Crystal record: In3Ga2AlSb6 (C222)

This crystal was built from In3Ga2AlAs6 (C222; itself made from InGaAs2 by substitution) by replacing As by Sb.

How was it computed?
The DFT code relaxed the cell in PBEsol, with the DFT code's soft PAW datasets, plane waves to 420 eV, Gaussian smearing of 0.02 eV. That geometry also served for the hybrid HSE06+D3(BJ)-ATM. A copy was also relaxed with the machine-learned potential PET-OMAD-S.

Computing times, on virtual CPUs of a shared Intel Xeon (Granite Rapids) server
Method | k-points | Work | Runs | Total CPU time
PBEsol | 4×4×4 | 4 cells of 12 atoms, relaxed, some with phonons, elastic constants and permittivity | 163 | 3.7 h
r2SCAN | 4×4×4 | 2 cells of 12 atoms, relaxed, some with phonons and elastic constants | 69 | 2.2 h
HSE06+D3(BJ)-ATM | 3×3×2 | 4 cells of 12 atoms, fixed geometry | 4 | 37 min
PET-OMAD-S | n/a | 4 cells of 12 atoms, relaxed, some with phonons and elastic constants | 225 | 2.3 min
This crystal was computed as one of a series. A total includes any relaxation, mostly from another method's geometry, and further runs for band edges, spin states, other properties or references, whose cells and meshes can differ.

The hardness isn't simulated, but is estimated as 0.151 times the shear modulus, by Teter's empirical rule. In tests on known covalent crystals, that was typically within 20% of the measured hardness, and at times 50% off. It leaves out the hardening of real samples by alloying, dopants and other defects.

What does the calculation predict?
Property | PBEsol | HSE06+D3(BJ)-ATM | PET-OMAD-S
Band gap (eV) | 0.00 | 0.66 | n/a
Formation energy (eV/atom) | −0.084 | n/a | −0.087
Volume per atom (Å³) | 31.62 | n/a | 31.58
Bulk modulus (GPa) | 46 | n/a | 43
Vickers hardness estimate (GPa) | 3.6 | n/a | 3.5
Shear modulus (GPa) | 24 | n/a | 23

It has no band gap in PBEsol.

What is known of its stability?
At 0 K, PBEsol finds no imaginary vibration at the zone centre.

Where are the atoms?
data_In3Ga2AlSb6
_symmetry_space_group_name_H-M 'C222'
_symmetry_Int_Tables_number 21
_cell_length_a 6.318
_cell_length_b 18.92
_cell_length_c 6.349
_cell_angle_alpha 90
_cell_angle_beta 90
_cell_angle_gamma 90
loop_
_atom_site_label
_atom_site_fract_x
_atom_site_fract_y
_atom_site_fract_z
Al1 0 0.5 0
Ga1 0 0.1669 0
Sb1 0.249 0.0837 0.2334
Sb2 0.25 0.75 0.2325
In1 0 0 0.5
In2 0 0.3331 0.5